Relaxed structures: WMo2Si6

The amount of Al in WMo2Si6 was varied, by putting it in place of one Si atom (next to 2 Mo, 5 Si and 3 W) in cells of 36 and 9 atoms. In each cell the atoms and the lattice relaxed.

Al substituting for Si (next to 2 Mo, 5 Si and 3 W) in WMo2Si6 (C222), 4.17% Al, relaxed in PBE (VASP):
36
Lattice="-4.6268 0 -6.5987 4.64 0 -6.6079 -4.6334 -8.0171 0.0046" pbc="T T T"
Si -5.747 -7.367 -11.005
Mo -3.473 -6.03 -10.964
Si -1.168 -4.664 -11.007
Si -3.433 -3.366 -11.014
Mo -1.151 -2.001 -10.999
Si 1.144 -0.66 -10.999
Si -3.5 -7.367 -8.796
Mo -5.774 -6.03 -8.836
Mo -1.149 -6.015 -8.803
Si -3.438 -4.657 -8.807
Si -1.183 -3.355 -8.814
Mo -3.469 -2.005 -8.816
Mo 1.171 -2.001 -8.811
Si -1.124 -0.66 -8.81
W -2.31 -8.013 -6.601
Si -4.645 -6.687 -6.603
Si 0.024 -6.687 -6.599
Al -6.943 -5.33 -6.596
Si -2.31 -5.326 -6.601
W -4.595 -3.987 -6.594
W -0.025 -3.987 -6.608
Si -2.31 -2.68 -6.601
Si 2.323 -2.691 -6.606
Si -4.627 -1.32 -6.602
Si 0.007 -1.32 -6.599
W -2.31 -0.043 -6.601
Si -5.772 -7.35 -4.403
Mo -3.471 -6.015 -4.399
Si -1.183 -4.657 -4.395
Si -3.437 -3.355 -4.388
Mo -1.151 -2.005 -4.386
Si 1.133 -0.65 -4.396
Si -3.488 -7.35 -2.192
Si -3.452 -4.664 -2.195
Si -1.188 -3.366 -2.188
Si -1.127 -0.65 -2.208

Al substituting for Si (next to 2 Mo, 5 Si and 3 W) in WMo2Si6 (C222), 16.7% Al, relaxed in PBE (VASP):
9
Lattice="2.342 -4.047 -0.0073 2.342 4.047 -0.0073 -0.021 0 6.5672" pbc="T T T"
Si 2.342 -2.69 -0.007
W 2.342 0.003 -0.007
Al 2.342 2.72 -0.007
Si 1.13 -0.65 2.192
Si 3.545 0.649 2.156
Mo 1.155 2.008 2.233
Mo 1.166 -2.039 4.326
Si 3.533 -0.65 4.361
Si 1.118 0.649 4.396
